Relaxed structures: IrCo2Ni

One point defect at a time was put into IrCo2Ni: Co vacancy (site 1 of 2); Ni vacancy; Ir vacancy. The perfect cell has 32 atoms. Its lattice was held, and the atoms relaxed.

IrCo2Ni (I-4m2), spin-polarized, relaxed in r2SCAN:
{"group": "I-4m2", "cell": {"a": 3.642, "c": 7.142}, "sites": [["Co", "2a", 0, 0, 0], ["Co", "2c", 0, 0.5, 0.25], ["Ir", "2d", 0, 0.5, 0.75], ["Ni", "2b", 0, 0, 0.5]]}

IrCo2Ni (I-4m2), spin-polarized, relaxed in PBEsol:
{"group": "I-4m2", "cell": {"a": 3.577, "c": 7.123}, "sites": [["Co", "2a", 0, 0, 0], ["Co", "2c", 0, 0.5, 0.25], ["Ir", "2d", 0, 0.5, 0.75], ["Ni", "2b", 0, 0, 0.5]]}

A neutral Co vacancy (site 1 of 2) in IrCo2Ni (I-4m2), 32-atom cell, spin-polarized, relaxed in r2SCAN:
{"group": "I-4m2", "cell": {"a": 7.283, "c": 14.285}, "sites": [["Co", "2a", 0, 0, 0], ["Co", "4f", 0, 0.5, 0.0009], ["Co", "8h", 0.2499, 0.2501, 0.75], ["Co", "8i", 0, 0.246, 0.6228], ["Co", "8i", 0, 0.249, 0.1254], ["Ir", "8i", 0, 0.2473, 0.3765], ["Ir", "8i", 0, 0.2504, 0.8751], ["Ni", "2c", 0, 0.5, 0.25], ["Ni", "2d", 0, 0.5, 0.75], ["Ni", "4e", 0, 0, 0.2506], ["Ni", "8g", 0.2495, 0.2495, 0.5]]}

A neutral Co vacancy (site 1 of 2) in IrCo2Ni (I-4m2), 32-atom cell, spin-polarized, relaxed in PBEsol:
{"group": "I-4m2", "cell": {"a": 7.154, "c": 14.247}, "sites": [["Co", "2b", 0, 0, 0.5], ["Co", "4f", 0, 0.5, 0.5005], ["Co", "8h", 0.2499, 0.2501, 0.25], ["Co", "8i", 0, 0.2482, 0.1245], ["Co", "8i", 0, 0.2507, 0.6249], ["Ir", "8i", 0, 0.2459, 0.8767], ["Ir", "8i", 0, 0.2499, 0.3752], ["Ni", "2c", 0, 0.5, 0.25], ["Ni", "2d", 0, 0.5, 0.75], ["Ni", "4e", 0, 0, 0.2495], ["Ni", "8g", 0.2496, 0.2496, 0]]}

A neutral Ni vacancy in IrCo2Ni (I-4m2), 32-atom cell, spin-polarized, relaxed in r2SCAN:
{"group": "I-4m2", "cell": {"a": 7.283, "c": 14.285}, "sites": [["Co", "2c", 0, 0.5, 0.25], ["Co", "2d", 0, 0.5, 0.75], ["Co", "4e", 0, 0, 0.2511], ["Co", "8g", 0.2477, 0.2477, 0.5], ["Co", "8i", 0, 0.2485, 0.376], ["Co", "8i", 0, 0.2497, 0.8748], ["Ir", "8i", 0, 0.2485, 0.6238], ["Ir", "8i", 0, 0.2502, 0.1248], ["Ni", "2a", 0, 0, 0], ["Ni", "4f", 0, 0.5, 0.5003], ["Ni", "8h", 0.2496, 0.2504, 0.25]]}

A neutral Ni vacancy in IrCo2Ni (I-4m2), 32-atom cell, spin-polarized, relaxed in PBEsol:
{"group": "I-4m2", "cell": {"a": 7.154, "c": 14.247}, "sites": [["Co", "2c", 0, 0.5, 0.25], ["Co", "2d", 0, 0.5, 0.75], ["Co", "4e", 0, 0, 0.2509], ["Co", "8g", 0.2496, 0.2496, 0], ["Co", "8i", 0, 0.2496, 0.3764], ["Co", "8i", 0, 0.2518, 0.8747], ["Ir", "8i", 0, 0.2421, 0.6215], ["Ir", "8i", 0, 0.2486, 0.1254], ["Ni", "2a", 0, 0, 0], ["Ni", "4f", 0, 0.5, 0.5003], ["Ni", "8h", 0.2495, 0.2505, 0.75]]}

A neutral Ir vacancy in IrCo2Ni (I-4m2), 32-atom cell, spin-polarized, relaxed in r2SCAN:
{"group": "I-4m2", "cell": {"a": 7.283, "c": 14.285}, "sites": [["Co", "2a", 0, 0, 0], ["Co", "2b", 0, 0, 0.5], ["Co", "4f", 0, 0.5, 0.5031], ["Co", "8h", 0.2461, 0.2539, 0.75], ["Co", "8i", 0, 0.2498, 0.3745], ["Co", "8i", 0, 0.2517, 0.8748], ["Ir", "2c", 0, 0.5, 0.25], ["Ir", "4e", 0, 0, 0.2498], ["Ir", "8g", 0.2492, 0.2492, 0.5], ["Ni", "8i", 0, 0.2506, 0.1251], ["Ni", "8i", 0, 0.255, 0.6282]]}

A neutral Ir vacancy in IrCo2Ni (I-4m2), 32-atom cell, spin-polarized, relaxed in PBEsol:
{"group": "I-4m2", "cell": {"a": 7.154, "c": 14.247}, "sites": [["Co", "2a", 0, 0, 0], ["Co", "2b", 0, 0, 0.5], ["Co", "4f", 0, 0.5, 0.5032], ["Co", "8h", 0.2458, 0.2542, 0.75], ["Co", "8i", 0, 0.249, 0.3746], ["Co", "8i", 0, 0.2531, 0.8725], ["Ir", "2c", 0, 0.5, 0.25], ["Ir", "4e", 0, 0, 0.2502], ["Ir", "8g", 0.2494, 0.2494, 0.5], ["Ni", "8i", 0, 0.2505, 0.1249], ["Ni", "8i", 0, 0.2535, 0.6268]]}
